Sn3S4TeSe (P3m1)

Sn3S4TeSe was modelled from Sn3S4Se2 (P3m1; itself made from SnS2 by substitution) by replacing 50% of the Se by Te in an ordered pattern.

Structure relaxed by PBE+D3(BJ) in the program GPAW.

Computing times, on virtual CPUs of a shared server
Method | k-points | One run
PBE+D3(BJ) (GPAW) | 10×10×2 | 2 min on 4 CPUs
r2SCAN+rVV10 (VASP) | 10×10×2 | not given
HSE06 (VASP) | 6×6×1 | not given
One run is the wall time to compute the 9-atom cell from scratch, at fixed geometry with those k-points, plus any analysis of its bands, orbitals and charges, which differs between methods.

The density of states is a broadened average over interpolated bands, and can be 20% or more from the value at the Fermi level itself. The formation energy's elemental references include the S8 molecule.

data_Sn3S4TeSe
_symmetry_space_group_name_H-M 'P3m1'
_symmetry_Int_Tables_number 156
_cell_length_a 3.747
_cell_length_b 3.747
_cell_length_c 17.92
_cell_angle_alpha 90
_cell_angle_beta 90
_cell_angle_gamma 120
loop_
_atom_site_label
_atom_site_fract_x
_atom_site_fract_y
_atom_site_fract_z
S1 0.6667 0.3333 0.2616
S2 0.3333 0.6667 0.4239
S3 0.6667 0.3333 0.5771
S4 0.6667 0.3333 0.9054
Te1 0.3333 0.6667 0.0949
Se1 0.3333 0.6667 0.7485
Sn1 0 0 0.9867
Sn2 0 0 0.3435
Sn3 0 0 0.6585

Property | PBE+D3(BJ)
Formation energy (eV/atom) | −0.413
Volume per atom (Å³) | 24.21
Density of states within 0.4 eV of E_F (states/eV per atom) | 0.20

It has no band gap in PBE+D3(BJ), and the states at the Fermi level are mainly Te p, S p and Sn s.